Ti2SSe3 (P-3m1)

Ti2SSe3 was built from Ti2SSe3 (P3m1; itself made from TiSe2 by substitution) by rearranging the S and Se atoms into a pattern of space group P-3m1.

How was it computed?
GPAW relaxed the cell in PBE+D3(BJ), with GPAW's PBE PAW data sets, plane waves to 550 eV, Gaussian smearing of 0.1 eV, D3(BJ) dispersion. That geometry also served for r2SCAN+rVV10 (VASP).

Computing times, on virtual CPUs of a shared server
Method | k-points | One run
PBE+D3(BJ) (GPAW) | 11×11×2 | 3.5 min on 6 CPUs
r2SCAN+rVV10 (VASP) | 11×11×2 | not given
One run is the wall time to compute the 12-atom cell from scratch, at fixed geometry with those k-points, plus any analysis of its bands, orbitals and charges, which differs between methods.

The density of states is a broadened average over interpolated bands, and can be 20% or more from the value at the Fermi level itself. The formation energy's elemental references include the S8 molecule. The k-mesh alone can make changes of about 3% in the density of states, so its trend here is hardly resolved.

What does the calculation predict?
Method | Formation energy (eV/atom) | Volume per atom (Å³) | Density of states within 0.4 eV of E_F (states/eV per atom)
PBE+D3(BJ) | −1.201 | 19.86 | 0.31
r2SCAN+rVV10 | n/a | n/a | 0.25

It has no band gap in PBE+D3(BJ), and the states at the Fermi level are mainly Ti d and Se p. The tight-binding model GFN1-xTB has no result, as it relaxes the crystal to another structure.

Where are the atoms?
The crystal is trigonal (P-3m1). Its primitive cell in fractional coordinates:
a, b, c = 3.446, 3.446, 23.163 Å; α, β, γ = 90°, 90°, 120°
S 0 0 0.4367
S 0.6667 0.3333 0.8125
Se 0 0 0.9296
Se 0.6667 0.3333 0.0652
Se 0.6667 0.3333 0.5646
Se 0 0 0.184
Se 0 0 0.6846
Se 0.6667 0.3333 0.3196
Ti 0.3333 0.6667 0.9974
Ti 0.3333 0.6667 0.4953
Ti 0.3333 0.6667 0.2519
Ti 0.3333 0.6667 0.754